Hf7Co6 (R-3m)

Hf7Co6 was derived from Nb7Co6 (R-3m) by replacing Nb by Hf.

Structure relaxed by r2SCAN in our DFT code. Relaxed separately: the hybrid HSE06 (our DFT code), PBEsol (our DFT code) and the machine-learned potential MACE-MPA-0.

Computing times, on virtual CPUs of a shared AMD EPYC server
Method | k-points | One run
r2SCAN (our DFT code) | 7×7×7 | 2.2 min on 1 CPU
r2SCAN (VASP) | 7×7×7 | not given
PBEsol (our DFT code) | 7×7×7 | 87 s on 1 CPU
r2SCAN+rVV10 (our DFT code) | 7×7×7 | 95 s on 2 CPUs
HSE06 (our DFT code) | 7×7×7 | 86 s on 16 CPUs
MACE-MPA-0 | n/a | under 1 s on 1 CPU
One run is the wall time to compute the 13-atom cell from scratch, at fixed geometry with those k-points, plus any analysis of its bands, orbitals and charges, which differs between methods.

The properties listed below are for a state with no moment on Co. HSE06 tends to make a metal's bands too wide and its moments too large, so a GGA is often nearer to measurement. The density of states is a broadened average over interpolated bands, and can be 20% or more from the value at the Fermi level itself.

Property | Method and value
Formation energy (eV/atom) | r2SCAN gives −0.166, HSE06 gives 0.031, PBEsol gives −0.311, MACE-MPA-0 gives −0.299
Volume per atom (Å³) | r2SCAN gives 15.66, HSE06 gives 16.01, PBEsol gives 15.31, MACE-MPA-0 gives 15.93
Bulk modulus (GPa) | MACE-MPA-0 gives 153
Density of states within 0.4 eV of E_F (states/eV per atom) | r2SCAN gives 0.87, HSE06 gives 0.59, PBEsol gives 0.97

It has no band gap in r2SCAN, and the states at the Fermi level are mainly Hf d and Co d. It has none in HSE06 either.

At 0 K, MACE-MPA-0 finds no imaginary vibration in a supercell of 52 atoms.

The crystal is trigonal (R-3m). Its primitive cell in POSCAR format:
Hf7Co6
1.0
-5.182 0 0
2.591 -4.4877 0
2.591 1.4959 8.7557
Co Hf
6 7
Direct
0.3257 0.9097 0.2354
0.6743 0.0903 0.7646
0.3257 0.416 0.2354
0.6743 0.584 0.7646
0.8194 0.9097 0.2354
0.1806 0.0903 0.7646
0 0 0
0.3336 0.1668 0.5004
0.6664 0.8332 0.4996
0.6748 0.3374 0.0122
0.3252 0.6626 0.9878
0.8901 0.4451 0.3352
0.1099 0.5549 0.6648